Relaxed structures: HfSe2

Biaxial strain was applied to HfSe2 in the (0001) plane. Positive strain is tensile. The atoms and the rest of the lattice relaxed, so that the only stress is the imposed one.

HfSe2 (P-3m1), -1% biaxial strain in the (0001) plane, relaxed in PBE+D3(BJ) (VASP):
{"group": "P-3m1", "cell": {"a": 3.678, "c": 6.101}, "sites": [["Hf", "1a", 0, 0, 0], ["Se", "2d", "1/3", "2/3", 0.2622]]}

HfSe2 (P-3m1), -1.5% biaxial strain in the (0001) plane, other dimensions held, relaxed in PBE+D3(BJ) (VASP):
{"group": "P-3m1", "cell": {"a": 3.66, "c": 6.078}, "sites": [["Hf", "1a", 0, 0, 0], ["Se", "2d", "1/3", "2/3", 0.2643]]}
